Relaxed structures: Sn4S2OSe3Te2

Biaxial strain was applied to Sn4S2OSe3Te2 in the (001) plane. Positive strain is tensile. Indices refer to the conventional cell of the ordered crystal (Pm). The atoms and the rest of the lattice relaxed, so that the only stress is the imposed one.

Sn4S2OSe3Te2 (Pm), +0.8% biaxial strain in the (001) plane, relaxed in r2SCAN+rVV10 (VASP):
{"group": "Pm", "cell": {"a": 6.521, "b": 3.808, "c": 12.435, "beta": 90.63}, "sites": [["O", "1a", 0.8482, 0, 0.2001], ["S", "1a", 0.4931, 0, 0.4923], ["S", "1a", 0.4988, 0, 0.0309], ["Se", "1b", 0.0092, 0.5, 0.0105], ["Se", "1b", 0.3425, 0.5, 0.2694], ["Se", "1b", 0.9845, 0.5, 0.4791], ["Sn", "1a", 0.1578, 0, 0.1432], ["Sn", "1a", 0.8239, 0, 0.6103], ["Sn", "1b", 0.3282, 0.5, 0.6047], ["Sn", "1b", 0.6852, 0.5, 0.1387], ["Te", "1a", 0.1694, 0, 0.7586], ["Te", "1b", 0.6594, 0.5, 0.7623]]}

Sn4S2OSe3Te2 (Pm), +0.8% biaxial strain in the (001) plane, relaxed in rev-vdW-DF2 (VASP):
{"group": "Pm", "cell": {"a": 6.561, "b": 3.809, "c": 12.248, "beta": 90.31}, "sites": [["O", "1a", 0.8432, 0, 0.2043], ["S", "1a", 0.4956, 0, 0.0282], ["S", "1a", 0.5067, 0, 0.4846], ["Se", "1b", 0.0051, 0.5, 0.006], ["Se", "1b", 0.3355, 0.5, 0.2749], ["Se", "1b", 0.9864, 0.5, 0.4734], ["Sn", "1a", 0.1532, 0, 0.1438], ["Sn", "1a", 0.8292, 0, 0.6119], ["Sn", "1b", 0.3333, 0.5, 0.5977], ["Sn", "1b", 0.6813, 0.5, 0.1409], ["Te", "1a", 0.1792, 0, 0.764], ["Te", "1b", 0.6512, 0.5, 0.7702]]}

Sn4S2OSe3Te2 (Pm), +1.6% biaxial strain in the (001) plane, relaxed in r2SCAN+rVV10 (VASP):
{"group": "Pm", "cell": {"a": 6.573, "b": 3.839, "c": 12.341, "beta": 90.58}, "sites": [["O", "1a", 0.8487, 0, 0.1995], ["S", "1a", 0.4934, 0, 0.4922], ["S", "1a", 0.4993, 0, 0.0313], ["Se", "1b", 0.0096, 0.5, 0.0103], ["Se", "1b", 0.3417, 0.5, 0.2696], ["Se", "1b", 0.9849, 0.5, 0.479], ["Sn", "1a", 0.157, 0, 0.1435], ["Sn", "1a", 0.8237, 0, 0.6106], ["Sn", "1b", 0.3285, 0.5, 0.605], ["Sn", "1b", 0.6855, 0.5, 0.1386], ["Te", "1a", 0.1688, 0, 0.7584], ["Te", "1b", 0.6589, 0.5, 0.7621]]}

Sn4S2OSe3Te2 (Pm), +1.6% biaxial strain in the (001) plane, relaxed in rev-vdW-DF2 (VASP):
{"group": "Pm", "cell": {"a": 6.613, "b": 3.839, "c": 12.154, "beta": 90.27}, "sites": [["O", "1a", 0.8439, 0, 0.2036], ["S", "1a", 0.4963, 0, 0.0285], ["S", "1a", 0.5057, 0, 0.4846], ["Se", "1b", 0.0057, 0.5, 0.0057], ["Se", "1b", 0.335, 0.5, 0.2753], ["Se", "1b", 0.9872, 0.5, 0.4732], ["Sn", "1a", 0.1527, 0, 0.1442], ["Sn", "1a", 0.8286, 0, 0.6117], ["Sn", "1b", 0.3332, 0.5, 0.5984], ["Sn", "1b", 0.6819, 0.5, 0.1409], ["Te", "1a", 0.1782, 0, 0.7641], ["Te", "1b", 0.6518, 0.5, 0.7699]]}

Sn4S2OSe3Te2 (Pm), +2.4% biaxial strain in the (001) plane, relaxed in r2SCAN+rVV10 (VASP) (doubtful: two programs disagree under rev-vdW-DF2):
{"group": "Pm", "cell": {"a": 6.625, "b": 3.869, "c": 12.244, "beta": 90.52}, "sites": [["O", "1a", 0.8491, 0, 0.1989], ["S", "1a", 0.4942, 0, 0.4919], ["S", "1a", 0.4998, 0, 0.0317], ["Se", "1b", 0.0098, 0.5, 0.0103], ["Se", "1b", 0.3409, 0.5, 0.2698], ["Se", "1b", 0.9851, 0.5, 0.4787], ["Sn", "1a", 0.156, 0, 0.144], ["Sn", "1a", 0.8235, 0, 0.6108], ["Sn", "1b", 0.3288, 0.5, 0.6052], ["Sn", "1b", 0.6857, 0.5, 0.1385], ["Te", "1a", 0.1683, 0, 0.7581], ["Te", "1b", 0.6588, 0.5, 0.7619]]}

Sn4S2OSe3Te2 (Pm), +2.4% biaxial strain in the (001) plane, relaxed in rev-vdW-DF2 (VASP) (doubtful: two programs disagree under rev-vdW-DF2):
{"group": "Pm", "cell": {"a": 6.665, "b": 3.87, "c": 12.052, "beta": 90.24}, "sites": [["O", "1a", 0.8445, 0, 0.2027], ["S", "1a", 0.4968, 0, 0.0287], ["S", "1a", 0.5048, 0, 0.4847], ["Se", "1b", 0.0061, 0.5, 0.0054], ["Se", "1b", 0.3343, 0.5, 0.2756], ["Se", "1b", 0.988, 0.5, 0.4729], ["Sn", "1a", 0.152, 0, 0.1446], ["Sn", "1a", 0.8283, 0, 0.6117], ["Sn", "1b", 0.3332, 0.5, 0.5993], ["Sn", "1b", 0.6823, 0.5, 0.1407], ["Te", "1a", 0.1771, 0, 0.7642], ["Te", "1b", 0.6527, 0.5, 0.7696]]}

Sn4S2OSe3Te2 (Pm), +2.4% biaxial strain in the (001) plane, other dimensions held, relaxed in r2SCAN+rVV10 (VASP):
{"group": "Pm", "cell": {"a": 6.625, "b": 3.869, "c": 12.531, "beta": 90.7}, "sites": [["O", "1a", 0.849, 0, 0.1962], ["S", "1a", 0.4926, 0, 0.4956], ["S", "1a", 0.4983, 0, 0.033], ["Se", "1b", 0.0091, 0.5, 0.012], ["Se", "1b", 0.3412, 0.5, 0.2666], ["Se", "1b", 0.9863, 0.5, 0.4825], ["Sn", "1a", 0.1559, 0, 0.143], ["Sn", "1a", 0.824, 0, 0.6111], ["Sn", "1b", 0.3291, 0.5, 0.6068], ["Sn", "1b", 0.6851, 0.5, 0.1371], ["Te", "1a", 0.1686, 0, 0.7565], ["Te", "1b", 0.6608, 0.5, 0.7595]]}

Sn4S2OSe3Te2 (Pm), +2.4% biaxial strain in the (001) plane, other dimensions held, relaxed in rev-vdW-DF2 (VASP):
{"group": "Pm", "cell": {"a": 6.665, "b": 3.87, "c": 12.335, "beta": 90.34}, "sites": [["O", "1a", 0.8441, 0, 0.2002], ["S", "1a", 0.4955, 0, 0.0304], ["S", "1a", 0.5032, 0, 0.4883], ["Se", "1b", 0.006, 0.5, 0.0078], ["Se", "1b", 0.3346, 0.5, 0.2726], ["Se", "1b", 0.9894, 0.5, 0.4764], ["Sn", "1a", 0.1519, 0, 0.1439], ["Sn", "1a", 0.8286, 0, 0.6113], ["Sn", "1b", 0.3334, 0.5, 0.6008], ["Sn", "1b", 0.6815, 0.5, 0.1393], ["Te", "1a", 0.1765, 0, 0.7622], ["Te", "1b", 0.6553, 0.5, 0.7668]]}
